Relaxed structures: GeSc2Te4

In a sheet of GeSc2Te4, one Ge atom in 4 was replaced by Ga, In or Sb. All runs used one cell of 28 atoms, in which the atoms and the in-plane lattice relaxed.

A sheet of GeSc2Te4, relaxed in r2SCAN (VASP):
28
Lattice="8.3643 0 0 -4.1822 7.2437 0 0 0 23.4005" pbc="T T F"
Te 0 0 6.532
Te 4.182 0 6.532
Te -2.091 3.622 6.532
Te 2.091 3.622 6.532
Sc 0 2.415 8.031
Sc 4.182 2.415 8.031
Sc -2.091 6.036 8.031
Sc 2.091 6.036 8.031
Te 2.091 1.207 9.956
Te 6.273 1.207 9.956
Te 0 4.829 9.956
Te 4.182 4.829 9.956
Ge 0 0 11.7
Ge 4.182 0 11.7
Ge -2.091 3.622 11.7
Ge 2.091 3.622 11.7
Te 0 2.415 13.444
Te 4.182 2.415 13.444
Te -2.091 6.036 13.444
Te 2.091 6.036 13.444
Sc 2.091 1.207 15.37
Sc 6.273 1.207 15.37
Sc 0 4.829 15.37
Sc 4.182 4.829 15.37
Te 0 0 16.869
Te 4.182 0 16.869
Te -2.091 3.622 16.869
Te 2.091 3.622 16.869

Ga substituting for Ge in a sheet of GeSc2Te4, 1 in 4, spin-polarized, relaxed in PBEsol (VASP):
28
Lattice="8.1836 0 0 -4.0918 7.0872 0 0 0 23.4005" pbc="T T F"
Te 0 0 6.515
Te -2.042 3.546 6.533
Te 2.042 3.546 6.533
Te 0 7.083 6.533
Sc 0 2.356 8.05
Sc 4.092 2.362 8.061
Sc -2.051 5.909 8.05
Sc 2.051 5.909 8.05
Te 2.051 1.184 9.942
Te 6.132 1.184 9.942
Te 4.092 4.719 9.942
Te 0 4.725 9.96
Ga 0 0 11.7
Ge 4.092 0 11.7
Ge -2.046 3.544 11.7
Ge 2.046 3.544 11.7
Te 4.092 2.362 13.441
Te 0 2.369 13.459
Te -2.04 5.903 13.459
Te 2.04 5.903 13.459
Sc 0 4.725 15.34
Sc 2.04 1.178 15.35
Sc 6.143 1.178 15.35
Sc 4.092 4.731 15.35
Te 0 0 16.885
Te 4.092 0.004 16.868
Te 2.05 3.541 16.868
Te 6.134 3.541 16.868

In substituting for Ge in a sheet of GeSc2Te4, 1 in 4, spin-polarized, relaxed in PBEsol (VASP):
28
Lattice="8.2268 0 0 -4.1134 7.1246 0 0 0 23.4005" pbc="T T F"
Te 0 0 6.525
Te -2.036 3.574 6.507
Te 2.036 3.574 6.507
Te 0 7.101 6.507
Sc 0 2.377 8.033
Sc 4.113 2.375 7.983
Sc -2.055 5.936 8.033
Sc 2.055 5.936 8.033
Te 2.111 1.219 9.893
Te 6.115 1.219 9.893
Te 4.113 4.687 9.893
Te 0 4.75 9.958
In 0 0 11.7
Ge 4.113 0 11.7
Ge -2.057 3.562 11.7
Ge 2.057 3.562 11.7
Te 4.113 2.375 13.442
Te 0 2.438 13.507
Te -2.002 5.906 13.507
Te 2.002 5.906 13.507
Sc 2.059 1.189 15.367
Sc 6.168 1.189 15.367
Sc 0 4.75 15.418
Sc 4.113 4.747 15.367
Te 0 0 16.875
Te 4.113 0.024 16.894
Te 2.077 3.55 16.894
Te 6.15 3.55 16.894

Sb substituting for Ge in a sheet of GeSc2Te4, 1 in 4, spin-polarized, relaxed in PBEsol (VASP):
28
Lattice="8.2427 0 0 -4.1214 7.1384 0 0 0 23.4005" pbc="T T F"
Te -2.027 3.589 6.504
Te 2.027 3.589 6.504
Te 0 7.1 6.504
Te 0 0 6.554
Sc 4.121 2.379 7.922
Sc 0 2.386 8.048
Sc -2.055 5.946 8.048
Sc 2.055 5.946 8.048
Te 2.133 1.231 9.914
Te 6.11 1.231 9.914
Te 4.121 4.676 9.914
Te 0 4.759 9.964
Sb 0 0 11.7
Ge 4.121 0 11.7
Ge -2.061 3.569 11.7
Ge 2.061 3.569 11.7
Te 4.121 2.379 13.437
Te 0 2.463 13.486
Te -1.989 5.907 13.486
Te 1.989 5.907 13.486
Sc 2.066 1.193 15.353
Sc 6.177 1.193 15.353
Sc 4.121 4.753 15.353
Sc 0 4.759 15.478
Te 0 0 16.847
Te 4.121 0.039 16.896
Te 2.094 3.55 16.896
Te 6.148 3.55 16.896

Sb substituting for Ge in a sheet of GeSc2Te4, 1 in 4, spin-polarized, relaxed in r2SCAN (VASP):
28
Lattice="8.4073 0 0 -4.2036 7.2809 0 0 0 23.4005" pbc="T T F"
Te 0 0 6.538
Te -2.075 3.656 6.486
Te 2.075 3.656 6.486
Te 0 7.25 6.486
Sc 4.204 2.427 7.914
Sc 0 2.439 8.002
Sc -2.091 6.061 8.002
Sc 2.091 6.061 8.002
Te 2.172 1.254 9.894
Te 6.235 1.254 9.894
Te 4.204 4.772 9.894
Te 0 4.854 9.95
Sb 0 0 11.7
Ge 4.204 0 11.7
Ge -2.102 3.64 11.7
Ge 2.102 3.64 11.7
Te 4.204 2.427 13.45
Te 0 2.508 13.507
Te -2.031 6.027 13.507
Te 2.031 6.027 13.507
Sc 2.113 1.22 15.399
Sc 6.295 1.22 15.399
Sc 4.204 4.842 15.399
Sc 0 4.854 15.487
Te 0 0 16.863
Te 4.204 0.031 16.914
Te 2.129 3.625 16.914
Te 6.279 3.625 16.914
